Relaxed structures: CaPbSe2

In CaPbSe2, every Se atom was replaced by S or Te. Each began in the structure of CaPbSe2, and the atoms and the lattice relaxed within its symmetry.

CaPbSe2 (P4/mmm), relaxed in PBE (VASP):
{"group": "P4/mmm", "cell": {"a": 4.319, "c": 6.099}, "sites": [["Ca", "1b", 0, 0, 0.5], ["Pb", "1c", 0.5, 0.5, 0], ["Se", "1a", 0, 0, 0], ["Se", "1d", 0.5, 0.5, 0.5]]}

CaPbS2 (P4/mmm), held on the lattice of CaPbSe2, relaxed in PBE (VASP):
{"group": "P4/mmm", "cell": {"a": 4.319, "c": 6.099}, "sites": [["Ca", "1b", 0, 0, 0.5], ["Pb", "1c", 0.5, 0.5, 0], ["S", "1a", 0, 0, 0], ["S", "1d", 0.5, 0.5, 0.5]]}
